Computed properties of SrCa3AgPd3 (Pmm2)

SrCa3AgPd3 was modelled from SrCa3Pd4 (P4/mmm) by replacing 25% of the Pd by Ag in an ordered pattern.

How was it computed?
We optimised the atoms and lattice with plane-wave r2SCAN in VASP, keeping the symmetry. For comparison we relaxed it with PBEsol (VASP) and the machine-learned potential MACE-MPA-0.

Computing times, on virtual CPUs of a shared Intel Xeon server
Method | k-points | One run
r2SCAN (VASP) | 8×8×5 | not given
r2SCAN (GPAW) | 8×8×5 | 9.4 min on 8 CPUs
PBEsol (VASP) | 8×8×5 | not given
MACE-MPA-0 | n/a | under 1 s on 1 CPU
One run is the wall time to compute the 8-atom cell from scratch, at fixed geometry with those k-points, plus any analysis of its bands, orbitals and charges, which differs between methods.

The density of states is a broadened average over interpolated bands, and can be 20% or more from the value at the Fermi level itself.

Where are the atoms?
data_SrCa3AgPd3
_symmetry_space_group_name_H-M 'Pmm2'
_symmetry_Int_Tables_number 25
_cell_length_a 5.108
_cell_length_b 5.126
_cell_length_c 7.173
_cell_angle_alpha 90
_cell_angle_beta 90
_cell_angle_gamma 90
loop_
_atom_site_label
_atom_site_fract_x
_atom_site_fract_y
_atom_site_fract_z
Ca1 0 0 0.5085
Ca2 0.5 0.5 0.9902
Ca3 0.5 0.5 0.5077
Sr1 0 0 0.9932
Ag1 0 0.5 0.2661
Pd1 0 0.5 0.7337
Pd2 0.5 0 0.2685
Pd3 0.5 0 0.7321

What is known of its stability?
At 0 K, MACE-MPA-0 finds no imaginary vibration in a supercell of 64 atoms. Its r2SCAN energy of mixing from SrCa3Pd4 and SrCa3Ag4 in the P4/mmm structure is −12 meV/atom.

What does the calculation predict?
Property | r2SCAN | PBEsol | MACE-MPA-0
Formation energy (eV/atom) | −0.540 | −0.497 | −0.557
Volume per atom (Å³) | 23.47 | 22.64 | 23.80
Bulk modulus (GPa) | n/a | n/a | 44
Density of states within 0.4 eV of E_F (states/eV per atom) | 0.34 | 0.37 | n/a

It has no band gap in r2SCAN.